Relaxed structures: Ta4MoSe10

In Ta4MoSe10, every Mo atom was replaced by Nb or Re. Each began in the structure of Ta4MoSe10, and the atoms and the lattice relaxed within its symmetry.

Ta4MoSe10 (Cm), relaxed in r2SCAN+D3(BJ) (our DFT code):
{"group": "Cm", "cell": {"a": 18.889, "b": 3.419, "c": 10.191, "beta": 97.87}, "sites": [["Mo", "2a", 0.0941, 0.5, 0.8125], ["Se", "2a", 0.0286, 0.5, 0.1933], ["Se", "2a", 0.0902, 0.5, 0.5606], ["Se", "2a", 0.1332, 0, 0.9963], ["Se", "2a", 0.1922, 0, 0.3638], ["Se", "2a", 0.2289, 0.5, 0.8031], ["Se", "2a", 0.2911, 0.5, 0.1532], ["Se", "2a", 0.3269, 0, 0.5988], ["Se", "2a", 0.395, 0, 0.9591], ["Se", "2a", 0.432, 0.5, 0.3992], ["Se", "2a", 0.4935, 0.5, 0.7514], ["Ta", "2a", 0.0001, 0, 0.9996], ["Ta", "2a", 0.1904, 0, 0.6195], ["Ta", "2a", 0.2965, 0.5, 0.4065], ["Ta", "2a", 0.3925, 0, 0.2139]]}

Ta4MoSe10 (Cm), relaxed in rVV10 (our DFT code):
{"group": "Cm", "cell": {"a": 19.105, "b": 3.467, "c": 10.313, "beta": 98.35}, "sites": [["Mo", "2a", 0.094, 0.5, 0.8128], ["Se", "2a", 0.0297, 0.5, 0.1948], ["Se", "2a", 0.0896, 0.5, 0.5592], ["Se", "2a", 0.1339, 0, 0.9979], ["Se", "2a", 0.1912, 0, 0.3613], ["Se", "2a", 0.2297, 0.5, 0.8042], ["Se", "2a", 0.2903, 0.5, 0.1526], ["Se", "2a", 0.3283, 0, 0.6007], ["Se", "2a", 0.3941, 0, 0.9573], ["Se", "2a", 0.4324, 0.5, 0.4005], ["Se", "2a", 0.4926, 0.5, 0.7501], ["Ta", "2a", 0.1909, 0, 0.6185], ["Ta", "2a", 0.2958, 0.5, 0.408], ["Ta", "2a", 0.3928, 0, 0.2131], ["Ta", "2a", 0.4999, 0.5, 0]]}

Ta4MoSe10 (Cm), relaxed in BEEF-vdW (VASP):
{"group": "Cm", "cell": {"a": 19.568, "b": 3.449, "c": 10.516, "beta": 94.85}, "sites": [["Mo", "2a", 0.094, 0.5, 0.8125], ["Se", "2a", 0.0258, 0.5, 0.1874], ["Se", "2a", 0.0936, 0.5, 0.5665], ["Se", "2a", 0.1298, 0, 0.9902], ["Se", "2a", 0.1952, 0, 0.3684], ["Se", "2a", 0.2253, 0.5, 0.7971], ["Se", "2a", 0.2947, 0.5, 0.1603], ["Se", "2a", 0.3241, 0, 0.5938], ["Se", "2a", 0.3983, 0, 0.964], ["Se", "2a", 0.4281, 0.5, 0.3934], ["Se", "2a", 0.4969, 0.5, 0.7571], ["Ta", "2a", 0.1909, 0, 0.6187], ["Ta", "2a", 0.2957, 0.5, 0.4086], ["Ta", "2a", 0.3931, 0, 0.2131], ["Ta", "2a", 0.5, 0.5, 0.9998]]}

Ta4NbSe10 (Cm), relaxed in rVV10 (our DFT code):
{"group": "Cm", "cell": {"a": 19.181, "b": 3.497, "c": 10.359, "beta": 98.84}, "sites": [["Nb", "2a", 0.0937, 0.5, 0.8125], ["Se", "2a", 0.029, 0.5, 0.1969], ["Se", "2a", 0.0909, 0.5, 0.5547], ["Se", "2a", 0.1329, 0, 0.0015], ["Se", "2a", 0.1922, 0, 0.3593], ["Se", "2a", 0.2316, 0.5, 0.8009], ["Se", "2a", 0.2908, 0.5, 0.1531], ["Se", "2a", 0.3291, 0, 0.5985], ["Se", "2a", 0.3932, 0, 0.9593], ["Se", "2a", 0.4323, 0.5, 0.4009], ["Se", "2a", 0.4905, 0.5, 0.7523], ["Ta", "2a", 0.1921, 0, 0.6156], ["Ta", "2a", 0.2961, 0.5, 0.4073], ["Ta", "2a", 0.3927, 0, 0.2142], ["Ta", "2a", 0.4979, 0.5, 0.004]]}

Ta4NbSe10 (Cm), relaxed in BEEF-vdW (VASP):
{"group": "Cm", "cell": {"a": 19.639, "b": 3.48, "c": 10.574, "beta": 95.27}, "sites": [["Nb", "2a", 0.094, 0.5, 0.8123], ["Se", "2a", 0.0249, 0.5, 0.1893], ["Se", "2a", 0.095, 0.5, 0.5623], ["Se", "2a", 0.1286, 0, 0.9935], ["Se", "2a", 0.1963, 0, 0.3668], ["Se", "2a", 0.2274, 0.5, 0.7934], ["Se", "2a", 0.295, 0.5, 0.161], ["Se", "2a", 0.3249, 0, 0.5911], ["Se", "2a", 0.3973, 0, 0.9664], ["Se", "2a", 0.4279, 0.5, 0.3932], ["Se", "2a", 0.495, 0.5, 0.7599], ["Ta", "2a", 0.192, 0, 0.6161], ["Ta", "2a", 0.2961, 0.5, 0.4077], ["Ta", "2a", 0.3929, 0, 0.2141], ["Ta", "2a", 0.498, 0.5, 0.0039]]}

Ta4ReSe10 (Cm), relaxed in rVV10 (our DFT code):
{"group": "Cm", "cell": {"a": 18.999, "b": 3.462, "c": 10.301, "beta": 97.92}, "sites": [["Re", "2a", 0.0954, 0.5, 0.81], ["Se", "2a", 0.0314, 0.5, 0.1957], ["Se", "2a", 0.0893, 0.5, 0.5606], ["Se", "2a", 0.1322, 0, 0.9929], ["Se", "2a", 0.1907, 0, 0.3612], ["Se", "2a", 0.2295, 0.5, 0.8042], ["Se", "2a", 0.2899, 0.5, 0.1528], ["Se", "2a", 0.3294, 0, 0.6012], ["Se", "2a", 0.3929, 0, 0.9549], ["Se", "2a", 0.4327, 0.5, 0.3988], ["Se", "2a", 0.4949, 0.5, 0.7539], ["Ta", "2a", 0.192, 0, 0.6169], ["Ta", "2a", 0.2955, 0.5, 0.4092], ["Ta", "2a", 0.3921, 0, 0.2135], ["Ta", "2a", 0.4973, 0.5, 0.0051]]}

Ta4ReSe10 (Cm), relaxed in BEEF-vdW (VASP):
{"group": "Cm", "cell": {"a": 19.485, "b": 3.442, "c": 10.509, "beta": 94.33}, "sites": [["Re", "2a", 0.0954, 0.5, 0.8096], ["Se", "2a", 0.0275, 0.5, 0.1881], ["Se", "2a", 0.0932, 0.5, 0.568], ["Se", "2a", 0.1281, 0, 0.9849], ["Se", "2a", 0.1946, 0, 0.3685], ["Se", "2a", 0.2249, 0.5, 0.7971], ["Se", "2a", 0.2947, 0.5, 0.1608], ["Se", "2a", 0.3248, 0, 0.5942], ["Se", "2a", 0.3973, 0, 0.9616], ["Se", "2a", 0.4283, 0.5, 0.3919], ["Se", "2a", 0.4994, 0.5, 0.7608], ["Ta", "2a", 0.1917, 0, 0.6173], ["Ta", "2a", 0.2953, 0.5, 0.4098], ["Ta", "2a", 0.3927, 0, 0.2135], ["Ta", "2a", 0.4975, 0.5, 0.0047]]}
